Relaxed structures: CdHg2SeO6

Films of CdHg2SeO6 were cut with (001) or (100) faces. Each has the bulk's composition, and bare surfaces. The in-plane lattice was held at the bulk's, and all atoms relaxed.

CdHg2SeO6 (P-1), relaxed in r2SCAN:
{"group": "P-1", "cell": {"a": 6.916, "b": 7.197, "c": 7.536, "alpha": 74.82, "beta": 68.03, "gamma": 64.25}, "sites": [["Cd", "2i", 0.3336, 0.1362, 0.7119], ["Hg", "2i", 0.1555, 0.3569, 0.2954], ["Hg", "2i", 0.3422, 0.6405, 0.7047], ["O", "2i", 0.0595, 0.0735, 0.6707], ["O", "2i", 0.1506, 0.4784, 0.7398], ["O", "2i", 0.2247, 0.0812, 0.0438], ["O", "2i", 0.2745, 0.6778, 0.0651], ["O", "2i", 0.3644, 0.7932, 0.326], ["O", "2i", 0.4493, 0.1989, 0.3629], ["Se", "2i", 0.2025, 0.8685, 0.185]]}

CdHg2SeO6 (P-1), relaxed in r2SCAN+rVV10:
{"group": "P-1", "cell": {"a": 6.907, "b": 7.166, "c": 7.452, "alpha": 74.67, "beta": 67.26, "gamma": 63.93}, "sites": [["Cd", "2i", 0.3321, 0.1357, 0.712], ["Hg", "2i", 0.1574, 0.358, 0.2927], ["Hg", "2i", 0.3402, 0.6387, 0.7076], ["O", "2i", 0.0621, 0.0736, 0.6622], ["O", "2i", 0.1474, 0.4763, 0.7463], ["O", "2i", 0.2225, 0.0843, 0.0475], ["O", "2i", 0.2757, 0.6787, 0.065], ["O", "2i", 0.3658, 0.791, 0.3292], ["O", "2i", 0.4507, 0.2001, 0.3617], ["Se", "2i", 0.2019, 0.869, 0.1893]]}

The (001) surface of CdHg2SeO6 (P-1), 13.9 Å film, relaxed in r2SCAN:
40
Lattice="7.1949 -0.0113 0 -2.9893 6.2353 0 0 0 26.3139" pbc="T T F"
O 2.76 4.176 6.697
O -1.724 4.739 6.769
Se 4.092 4.452 7.593
O 3.734 0.31 7.918
Hg 0.529 4.53 8.109
Hg 2.052 1.398 8.163
Cd 5.64 1.365 8.409
O 0.397 2.524 8.592
O 4.306 3.127 8.6
O 3.823 5.735 8.637
O 1.63 0.759 10.799
O 5.632 1.361 10.759
O -0.977 4.373 10.841
Hg 3.972 2.506 11.208
Cd 0.344 2.57 11.155
Hg 2.53 5.598 11.202
O 2.294 3.612 11.444
Se -1.089 5.711 11.808
O 0.304 5.977 12.622
O -2.38 5.534 12.824
O 0.267 2.614 13.49
O 4.778 2.159 13.692
Se -1.024 2.437 14.505
O 2.788 4.525 14.87
Hg 2.552 2.539 15.112
Hg 1.11 5.631 15.106
Cd -2.457 5.578 15.159
O 6.441 1.143 15.515
O -1.136 3.775 15.473
O 2.439 0.541 15.555
O 1.259 2.402 17.677
O 0.776 5.01 17.714
O -2.509 5.624 17.722
Cd 2.432 0.537 17.905
Hg 6.019 0.503 18.151
Hg 4.553 3.607 18.205
O 4.337 1.592 18.395
Se 0.99 3.685 18.72
O -0.389 3.409 19.545
O 2.322 3.961 19.617

The (001) surface of CdHg2SeO6 (P-1), 13.9 Å film, relaxed in PBEsol:
40
Lattice="7.1468 0.0002 0 -2.9593 6.2121 0 0 0 26.3139" pbc="T T F"
O 2.719 4.159 6.664
O -1.686 4.623 6.714
Se 4.071 4.408 7.556
O 3.704 0.288 7.86
Hg 0.526 4.493 8.083
Hg 2.04 1.378 8.159
Cd 5.598 1.337 8.394
O 0.392 2.5 8.594
O 4.249 3.077 8.591
O 3.853 5.72 8.599
O 5.608 1.342 10.736
O 1.659 0.764 10.791
O -0.981 4.331 10.841
Hg 3.959 2.487 11.187
Cd 0.354 2.55 11.152
Hg 2.528 5.566 11.184
O 2.294 3.592 11.456
Se -1.063 5.681 11.818
O 0.344 5.918 12.639
O -2.374 5.537 12.832
O 0.288 2.583 13.482
O 4.717 2.203 13.674
Se -1.023 2.44 14.496
O 2.767 4.529 14.858
Hg 2.533 2.555 15.129
Hg 1.102 5.633 15.127
Cd -2.44 5.57 15.162
O 6.361 1.145 15.523
O -1.104 3.79 15.473
O 2.412 0.567 15.578
O 1.208 2.401 17.715
O 0.812 5.043 17.723
O -2.478 5.621 17.719
Cd 2.423 0.572 17.919
Hg 5.981 0.531 18.155
Hg 4.535 3.628 18.231
O 4.317 1.621 18.454
Se 0.99 3.713 18.758
O -0.4 3.497 19.6
O 2.342 3.962 19.65

The (001) surface of CdHg2SeO6 (P-1), 13.9 Å film, relaxed in r2SCAN+rVV10:
40
Lattice="7.1633 -0.0383 0 -2.9995 6.2232 0 0 0 26.3139" pbc="T T F"
O 2.738 4.162 6.782
O -1.718 4.765 6.869
Se 4.066 4.434 7.687
O 3.731 0.311 7.965
Hg 2.051 1.399 8.219
Hg 0.522 4.527 8.189
Cd 5.621 1.347 8.471
O 0.397 2.522 8.659
O 4.28 3.101 8.681
O 3.787 5.704 8.743
O 1.624 0.759 10.799
O 5.601 1.335 10.807
O -0.985 4.361 10.825
Cd 0.332 2.561 11.179
Hg 3.941 2.477 11.256
Hg 2.501 5.564 11.255
O 2.268 3.581 11.513
Se -1.107 5.693 11.798
O 0.28 5.965 12.621
O -2.399 5.503 12.81
O 0.265 2.623 13.504
O 4.749 2.122 13.693
Se -1.027 2.433 14.516
O 2.761 4.506 14.801
Hg 2.528 2.524 15.059
Cd -2.466 5.565 15.135
Hg 1.088 5.611 15.057
O 2.427 0.529 15.507
O 6.405 1.105 15.515
O -1.149 3.764 15.489
O 1.242 2.383 17.571
O 0.75 4.986 17.633
O -2.531 5.603 17.655
Cd 2.407 0.517 17.843
Hg 5.978 0.466 18.095
Hg 4.507 3.561 18.125
O 4.298 1.553 18.349
Se 0.964 3.653 18.626
O -0.416 3.36 19.444
O 2.291 3.926 19.531

The (001) surface of CdHg2SeO6 (P-1), 13.9 Å film, relaxed in HSE06:
40
Lattice="7.2117 0.0129 0 -2.9752 6.2312 0 0 0 26.3139" pbc="T T F"
O 2.79 4.167 6.549
O -1.742 4.749 6.631
Se 4.105 4.457 7.451
O 3.728 0.289 7.859
Hg 0.54 4.501 7.926
Hg 2.048 1.374 8.011
Cd 5.652 1.374 8.289
O 0.399 2.499 8.363
O 4.337 3.143 8.447
O 3.812 5.72 8.493
O 5.645 1.397 10.681
O 1.632 0.757 10.801
O -0.953 4.378 10.866
Hg 3.998 2.548 11.108
Hg 2.539 5.636 11.109
Cd 0.359 2.571 11.169
O 2.322 3.649 11.303
Se -1.064 5.72 11.813
O 0.321 5.979 12.619
O -2.35 5.554 12.82
O 0.259 2.595 13.494
O 4.8 2.183 13.695
Se -1.026 2.429 14.501
O 2.799 4.512 15.011
Cd -2.45 5.578 15.145
Hg 2.582 2.526 15.205
Hg 1.123 5.614 15.205
O -1.138 3.77 15.448
O 6.465 1.174 15.512
O 2.451 0.534 15.633
O 1.31 2.442 17.821
O 0.784 5.019 17.867
Cd 2.444 0.556 18.025
O -2.489 5.65 17.951
Hg 6.049 0.557 18.303
Hg 4.581 3.66 18.388
O 4.369 1.642 18.455
Se 1.017 3.705 18.863
O -0.348 3.4 19.683
O 2.331 3.995 19.765

The (100) surface of CdHg2SeO6 (P-1), 11.9 Å film, relaxed in r2SCAN:
40
Lattice="7.5365 -0.0325 0 -1.8501 6.953 0 0 0 24.2545" pbc="T T F"
O 6.154 3.338 6.53
O 3.765 5.634 6.7
Hg 3.757 3.597 7.331
O -0.189 5.665 7.362
Cd 1.83 6.438 7.455
O 1.117 3.323 7.616
Se -0.357 4.001 7.623
O 3.719 1.611 8.079
Hg 4.88 6.669 8.104
O 6.423 3.879 9.132
O 2.9 5.296 9.168
O -0.09 0.69 9.761
Hg 4.192 1.751 10.036
O 1.734 3.451 10.712
Se 2.238 5.011 10.652
Cd -0.403 2.728 10.907
O 1.095 6.152 10.871
Hg -1.438 6.149 11.078
O 3.49 5.231 11.719
O 5.025 2.089 11.861
O -1.105 4.564 12.393
O 0.43 1.423 12.535
Hg 5.359 0.504 13.177
Cd 4.324 3.926 13.347
O 2.825 0.501 13.384
O 2.186 3.202 13.542
Se 1.682 1.642 13.602
Hg -0.272 4.902 14.218
O 4.011 5.963 14.493
O 1.02 1.357 15.087
O 5.034 2.742 15.123
O 0.202 5.042 16.176
Hg 4.727 6.905 16.15
Se 4.278 2.652 16.631
O 2.804 3.331 16.639
Cd 2.09 0.215 16.8
O 4.109 0.988 16.893
Hg 0.163 3.056 16.923
O 0.155 1.019 17.554
O 5.303 3.283 17.725

The (100) surface of CdHg2SeO6 (P-1), 11.9 Å film, relaxed in PBEsol:
40
Lattice="7.531 0.0004 0 -1.8185 6.9115 0 0 0 24.2545" pbc="T T F"
O 6.151 3.373 6.525
O 3.785 5.629 6.715
Hg 3.783 3.599 7.357
O -0.168 5.677 7.352
Cd 1.848 6.41 7.474
O 1.15 3.314 7.591
Se -0.332 3.998 7.616
O 3.726 1.621 8.094
Hg 4.89 6.643 8.13
O 6.444 3.909 9.143
O 2.922 5.281 9.171
O -0.07 0.678 9.756
Hg 4.227 1.758 10.035
O 1.756 3.413 10.718
Se 2.248 4.99 10.666
Cd -0.382 2.713 10.892
O 1.093 6.132 10.883
Hg -1.425 6.11 11.09
O 3.516 5.223 11.734
O 5.053 2.106 11.851
O -1.107 4.533 12.403
O 0.43 1.415 12.52
Hg 5.372 0.528 13.164
O 2.853 0.506 13.371
Cd 4.329 3.926 13.362
O 2.19 3.225 13.536
Se 1.698 1.648 13.589
Hg -0.28 4.88 14.219
O 4.017 5.96 14.498
O 1.025 1.357 15.083
O 5.034 2.729 15.112
Hg 4.769 6.907 16.124
O 0.22 5.017 16.161
Se 4.278 2.641 16.638
O 2.797 3.324 16.663
Cd 2.098 0.229 16.78
O 4.115 0.961 16.903
Hg 0.164 3.039 16.898
O 0.162 1.009 17.54
O 5.326 3.266 17.729

The (100) surface of CdHg2SeO6 (P-1), 11.9 Å film, relaxed in r2SCAN+rVV10:
40
Lattice="7.4511 -0.0512 0 -1.8465 6.9212 0 0 0 24.2545" pbc="T T F"
O 6.087 3.251 6.556
O 3.726 5.613 6.695
Hg 3.709 3.582 7.349
O -0.207 5.629 7.365
Cd 1.804 6.413 7.466
O 1.103 3.295 7.707
Se -0.372 3.97 7.658
O 3.66 1.6 8.098
Hg 4.827 6.662 8.098
O 6.289 3.865 9.152
O 2.89 5.266 9.169
O -0.08 0.727 9.763
Hg 4.108 1.733 10.061
O 1.724 3.421 10.718
Se 2.227 4.981 10.652
Cd -0.424 2.731 10.914
O 1.088 6.128 10.867
Hg -1.43 6.137 11.063
O 3.476 5.202 11.719
O 4.937 2.064 11.888
O -1.078 4.545 12.366
O 0.384 1.407 12.535
Hg 5.289 0.471 13.191
Cd 4.284 3.877 13.341
O 2.772 0.481 13.387
O 2.136 3.187 13.536
Se 1.632 1.628 13.603
Hg -0.249 4.876 14.193
O 3.939 5.882 14.492
O 0.969 1.343 15.086
O 5.021 2.693 15.103
O 0.199 5.009 16.156
Hg 4.637 6.817 16.156
O 2.757 3.314 16.547
Se 4.231 2.639 16.596
Cd 2.055 0.196 16.788
O 4.067 0.98 16.889
Hg 0.151 3.027 16.905
O 0.134 0.996 17.559
O 5.223 3.306 17.698
